Relaxed structures: MgCdTe2

In MgCdTe2, every Te atom was replaced by S or Se. Each began in the structure of MgCdTe2, and the atoms and the lattice relaxed within its symmetry.

MgCdTe2 (R3m), relaxed in vdW-DF-C09 (SIESTA):
{"group": "R3m", "cell": {"a": 4.607, "c": 22.487}, "sites": [["Cd", "3a", 0, 0, 0.4994], ["Mg", "3a", 0, 0, 0.0009], ["Te", "3a", 0, 0, 0.3735], ["Te", "3a", 0, 0, 0.8761]]}

MgCdS2 (R3m), relaxed in PBEsol (VASP):
{"group": "R3m", "cell": {"a": 4.065, "c": 19.824}, "sites": [["Cd", "3a", 0, 0, 0.5009], ["Mg", "3a", 0, 0, 0.9988], ["S", "3a", 0, 0, 0.1221], ["S", "3a", 0, 0, 0.6282]]}

MgCdSe2 (R3m), relaxed in vdW-DF-C09 (SIESTA):
{"group": "R3m", "cell": {"a": 4.29, "c": 20.933}, "sites": [["Cd", "3a", 0, 0, 0.499], ["Mg", "3a", 0, 0, 0.0013], ["Se", "3a", 0, 0, 0.3721], ["Se", "3a", 0, 0, 0.8775]]}
